Relaxed structures: Ag10PtAu

Biaxial strain was applied to Ag10PtAu in the (100) plane. Positive strain is tensile. Indices refer to the conventional cell of the ordered crystal (Fmmm). The atoms and the rest of the lattice relaxed, so that the only stress is the imposed one.

Ag10PtAu (Fmmm), relaxed in PBEsol (our DFT code):
{"group": "Fmmm", "cell": {"a": 5.675, "b": 8.148, "c": 17.101}, "sites": [["Ag", "8f", 0.25, 0.25, 0.25], ["Ag", "8i", 0, 0, 0.1672], ["Ag", "8i", 0, 0, 0.3347], ["Ag", "16j", 0.25, 0.25, 0.0827], ["Au", "4a", 0, 0, 0], ["Pt", "4b", 0, 0, 0.5]]}

Ag10PtAu (Fmmm), relaxed in SOGGA (VASP):
{"group": "Fmmm", "cell": {"a": 5.649, "b": 8.098, "c": 17.018}, "sites": [["Ag", "8f", 0.25, 0.25, 0.25], ["Ag", "8i", 0, 0, 0.1671], ["Ag", "8i", 0, 0, 0.3346], ["Ag", "16j", 0.25, 0.25, 0.0827], ["Au", "4a", 0, 0, 0], ["Pt", "4b", 0, 0, 0.5]]}

Ag10PtAu (Fmmm), relaxed in HSE06 (our DFT code):
{"group": "Fmmm", "cell": {"a": 5.76, "b": 8.333, "c": 17.385}, "sites": [["Ag", "8f", 0.25, 0.25, 0.25], ["Ag", "8i", 0, 0, 0.167], ["Ag", "8i", 0, 0, 0.3356], ["Ag", "16j", 0.25, 0.25, 0.0819], ["Au", "4a", 0, 0, 0], ["Pt", "4b", 0, 0, 0.5]]}

Ag10PtAu (Fmmm), relaxed in HSEsol (our DFT code):
{"group": "Fmmm", "cell": {"a": 5.676, "b": 8.198, "c": 17.136}, "sites": [["Ag", "8f", 0.25, 0.25, 0.25], ["Ag", "8i", 0, 0, 0.167], ["Ag", "8i", 0, 0, 0.3351], ["Ag", "16j", 0.25, 0.25, 0.0823], ["Au", "4a", 0, 0, 0], ["Pt", "4b", 0, 0, 0.5]]}

Ag10PtAu (Fmmm), relaxed in optB88-vdW (SIESTA):
{"group": "Fmmm", "cell": {"a": 5.808, "b": 8.387, "c": 17.475}, "sites": [["Ag", "8f", 0.25, 0.25, 0.25], ["Ag", "8i", 0, 0, 0.1679], ["Ag", "8i", 0, 0, 0.3355], ["Ag", "16j", 0.25, 0.25, 0.0826], ["Au", "4a", 0, 0, 0], ["Pt", "4b", 0, 0, 0.5]]}

Ag10PtAu (Fmmm), -1.5% biaxial strain in the (100) plane, relaxed in r2SCAN (our DFT code):
{"group": "Fmmm", "cell": {"a": 5.831, "b": 8.159, "c": 17.008}, "sites": [["Ag", "8f", 0.25, 0.25, 0.25], ["Ag", "8i", 0, 0, 0.1675], ["Ag", "8i", 0, 0, 0.3347], ["Ag", "16j", 0.25, 0.25, 0.0827], ["Au", "4a", 0, 0, 0], ["Pt", "4b", 0, 0, 0.5]]}

Ag10PtAu (Fmmm), -1.5% biaxial strain in the (100) plane, relaxed in PBEsol (our DFT code):
{"group": "Fmmm", "cell": {"a": 5.774, "b": 8.026, "c": 16.845}, "sites": [["Ag", "8f", 0.25, 0.25, 0.25], ["Ag", "8i", 0, 0, 0.1673], ["Ag", "8i", 0, 0, 0.3344], ["Ag", "16j", 0.25, 0.25, 0.0828], ["Au", "4a", 0, 0, 0], ["Pt", "4b", 0, 0, 0.5]]}

Ag10PtAu (Fmmm), -1.5% biaxial strain in the (100) plane, relaxed in SOGGA (VASP):
{"group": "Fmmm", "cell": {"a": 5.743, "b": 7.977, "c": 16.763}, "sites": [["Ag", "8f", 0.25, 0.25, 0.25], ["Ag", "8i", 0, 0, 0.1672], ["Ag", "8i", 0, 0, 0.3343], ["Ag", "16j", 0.25, 0.25, 0.0829], ["Au", "4a", 0, 0, 0], ["Pt", "4b", 0, 0, 0.5]]}

Ag10PtAu (Fmmm), -1.5% biaxial strain in the (100) plane, relaxed in HSE06 (our DFT code):
{"group": "Fmmm", "cell": {"a": 5.862, "b": 8.207, "c": 17.126}, "sites": [["Ag", "8f", 0.25, 0.25, 0.25], ["Ag", "8i", 0, 0, 0.1671], ["Ag", "8i", 0, 0, 0.3351], ["Ag", "16j", 0.25, 0.25, 0.0822], ["Au", "4a", 0, 0, 0], ["Pt", "4b", 0, 0, 0.5]]}

Ag10PtAu (Fmmm), -1.5% biaxial strain in the (100) plane, relaxed in HSEsol (our DFT code):
{"group": "Fmmm", "cell": {"a": 5.779, "b": 8.072, "c": 16.882}, "sites": [["Ag", "8f", 0.25, 0.25, 0.25], ["Ag", "8i", 0, 0, 0.1671], ["Ag", "8i", 0, 0, 0.3347], ["Ag", "16j", 0.25, 0.25, 0.0825], ["Au", "4a", 0, 0, 0], ["Pt", "4b", 0, 0, 0.5]]}

Ag10PtAu (Fmmm), +1.5% biaxial strain in the (100) plane, relaxed in r2SCAN (our DFT code):
{"group": "Fmmm", "cell": {"a": 5.652, "b": 8.408, "c": 17.526}, "sites": [["Ag", "8f", 0.25, 0.25, 0.25], ["Ag", "8i", 0, 0, 0.1676], ["Ag", "8i", 0, 0, 0.3356], ["Ag", "16j", 0.25, 0.25, 0.0823], ["Au", "4a", 0, 0, 0], ["Pt", "4b", 0, 0, 0.5]]}

Ag10PtAu (Fmmm), +1.5% biaxial strain in the (100) plane, relaxed in PBEsol (our DFT code):
{"group": "Fmmm", "cell": {"a": 5.6, "b": 8.27, "c": 17.358}, "sites": [["Ag", "8f", 0.25, 0.25, 0.25], ["Ag", "8i", 0, 0, 0.1673], ["Ag", "8i", 0, 0, 0.3352], ["Ag", "16j", 0.25, 0.25, 0.0825], ["Au", "4a", 0, 0, 0], ["Pt", "4b", 0, 0, 0.5]]}

Ag10PtAu (Fmmm), +1.5% biaxial strain in the (100) plane, relaxed in SOGGA (VASP):
{"group": "Fmmm", "cell": {"a": 5.576, "b": 8.22, "c": 17.273}, "sites": [["Ag", "8f", 0.25, 0.25, 0.25], ["Ag", "8i", 0, 0, 0.1671], ["Ag", "8i", 0, 0, 0.335], ["Ag", "16j", 0.25, 0.25, 0.0825], ["Au", "4a", 0, 0, 0], ["Pt", "4b", 0, 0, 0.5]]}

Ag10PtAu (Fmmm), +1.5% biaxial strain in the (100) plane, relaxed in HSE06 (our DFT code):
{"group": "Fmmm", "cell": {"a": 5.692, "b": 8.457, "c": 17.648}, "sites": [["Ag", "8f", 0.25, 0.25, 0.25], ["Ag", "8i", 0, 0, 0.167], ["Ag", "8i", 0, 0, 0.3361], ["Ag", "16j", 0.25, 0.25, 0.0817], ["Au", "4a", 0, 0, 0], ["Pt", "4b", 0, 0, 0.5]]}

Ag10PtAu (Fmmm), +1.5% biaxial strain in the (100) plane, relaxed in HSEsol (our DFT code):
{"group": "Fmmm", "cell": {"a": 5.609, "b": 8.318, "c": 17.396}, "sites": [["Ag", "8f", 0.25, 0.25, 0.25], ["Ag", "8i", 0, 0, 0.167], ["Ag", "8i", 0, 0, 0.3356], ["Ag", "16j", 0.25, 0.25, 0.0821], ["Au", "4a", 0, 0, 0], ["Pt", "4b", 0, 0, 0.5]]}

Ag10PtAu (Fmmm), +3% biaxial strain in the (100) plane, relaxed in r2SCAN (our DFT code):
{"group": "Fmmm", "cell": {"a": 5.589, "b": 8.532, "c": 17.785}, "sites": [["Ag", "8f", 0.25, 0.25, 0.25], ["Ag", "8i", 0, 0, 0.1679], ["Ag", "8i", 0, 0, 0.3362], ["Ag", "16j", 0.25, 0.25, 0.0821], ["Au", "4a", 0, 0, 0], ["Pt", "4b", 0, 0, 0.5]]}

Ag10PtAu (Fmmm), +3% biaxial strain in the (100) plane, relaxed in PBEsol (our DFT code):
{"group": "Fmmm", "cell": {"a": 5.539, "b": 8.393, "c": 17.614}, "sites": [["Ag", "8f", 0.25, 0.25, 0.25], ["Ag", "8i", 0, 0, 0.1674], ["Ag", "8i", 0, 0, 0.3357], ["Ag", "16j", 0.25, 0.25, 0.0822], ["Au", "4a", 0, 0, 0], ["Pt", "4b", 0, 0, 0.5]]}

Ag10PtAu (Fmmm), +3% biaxial strain in the (100) plane, relaxed in SOGGA (VASP):
{"group": "Fmmm", "cell": {"a": 5.517, "b": 8.341, "c": 17.528}, "sites": [["Ag", "8f", 0.25, 0.25, 0.25], ["Ag", "8i", 0, 0, 0.1672], ["Ag", "8i", 0, 0, 0.3355], ["Ag", "16j", 0.25, 0.25, 0.0822], ["Au", "4a", 0, 0, 0], ["Pt", "4b", 0, 0, 0.5]]}

Ag10PtAu (Fmmm), +3% biaxial strain in the (100) plane, relaxed in HSE06 (our DFT code):
{"group": "Fmmm", "cell": {"a": 5.632, "b": 8.582, "c": 17.909}, "sites": [["Ag", "8f", 0.25, 0.25, 0.25], ["Ag", "8i", 0, 0, 0.1672], ["Ag", "8i", 0, 0, 0.3368], ["Ag", "16j", 0.25, 0.25, 0.0813], ["Au", "4a", 0, 0, 0], ["Pt", "4b", 0, 0, 0.5]]}

Ag10PtAu (Fmmm), +3% biaxial strain in the (100) plane, relaxed in HSEsol (our DFT code):
{"group": "Fmmm", "cell": {"a": 5.548, "b": 8.441, "c": 17.653}, "sites": [["Ag", "8f", 0.25, 0.25, 0.25], ["Ag", "8i", 0, 0, 0.1671], ["Ag", "8i", 0, 0, 0.3362], ["Ag", "16j", 0.25, 0.25, 0.0817], ["Au", "4a", 0, 0, 0], ["Pt", "4b", 0, 0, 0.5]]}

Ag10PtAu (Fmmm), +3% biaxial strain in the (100) plane, relaxed in optB88-vdW (SIESTA):
{"group": "Fmmm", "cell": {"a": 5.671, "b": 8.642, "c": 17.996}, "sites": [["Ag", "8f", 0.25, 0.25, 0.25], ["Ag", "8i", 0, 0, 0.1682], ["Ag", "8i", 0, 0, 0.3364], ["Ag", "16j", 0.25, 0.25, 0.0821], ["Au", "4a", 0, 0, 0], ["Pt", "4b", 0, 0, 0.5]]}

Ag10PtAu (Fmmm), +3% biaxial strain in the (100) plane, other dimensions held, relaxed in r2SCAN (our DFT code):
{"group": "Fmmm", "cell": {"a": 5.728, "b": 8.532, "c": 17.785}, "sites": [["Ag", "8f", 0.25, 0.25, 0.25], ["Ag", "8i", 0, 0, 0.1678], ["Ag", "8i", 0, 0, 0.3364], ["Ag", "16j", 0.25, 0.25, 0.0818], ["Au", "4a", 0, 0, 0], ["Pt", "4b", 0, 0, 0.5]]}

Ag10PtAu (Fmmm), +3% biaxial strain in the (100) plane, other dimensions held, relaxed in PBEsol (our DFT code):
{"group": "Fmmm", "cell": {"a": 5.675, "b": 8.393, "c": 17.614}, "sites": [["Ag", "8f", 0.25, 0.25, 0.25], ["Ag", "8i", 0, 0, 0.1673], ["Ag", "8i", 0, 0, 0.3359], ["Ag", "16j", 0.25, 0.25, 0.0819], ["Au", "4a", 0, 0, 0], ["Pt", "4b", 0, 0, 0.5]]}

Ag10PtAu (Fmmm), +3% biaxial strain in the (100) plane, other dimensions held, relaxed in SOGGA (VASP):
{"group": "Fmmm", "cell": {"a": 5.649, "b": 8.341, "c": 17.528}, "sites": [["Ag", "8f", 0.25, 0.25, 0.25], ["Ag", "8i", 0, 0, 0.1671], ["Ag", "8i", 0, 0, 0.3357], ["Ag", "16j", 0.25, 0.25, 0.0819], ["Au", "4a", 0, 0, 0], ["Pt", "4b", 0, 0, 0.5]]}

Ag10PtAu (Fmmm), +3% biaxial strain in the (100) plane, other dimensions held, relaxed in HSE06 (our DFT code):
{"group": "Fmmm", "cell": {"a": 5.76, "b": 8.582, "c": 17.909}, "sites": [["Ag", "8f", 0.25, 0.25, 0.25], ["Ag", "8i", 0, 0, 0.1671], ["Ag", "8i", 0, 0, 0.3371], ["Ag", "16j", 0.25, 0.25, 0.081], ["Au", "4a", 0, 0, 0], ["Pt", "4b", 0, 0, 0.5]]}

Ag10PtAu (Fmmm), +3% biaxial strain in the (100) plane, other dimensions held, relaxed in HSEsol (our DFT code):
{"group": "Fmmm", "cell": {"a": 5.676, "b": 8.441, "c": 17.653}, "sites": [["Ag", "8f", 0.25, 0.25, 0.25], ["Ag", "8i", 0, 0, 0.1669], ["Ag", "8i", 0, 0, 0.3364], ["Ag", "16j", 0.25, 0.25, 0.0814], ["Au", "4a", 0, 0, 0], ["Pt", "4b", 0, 0, 0.5]]}
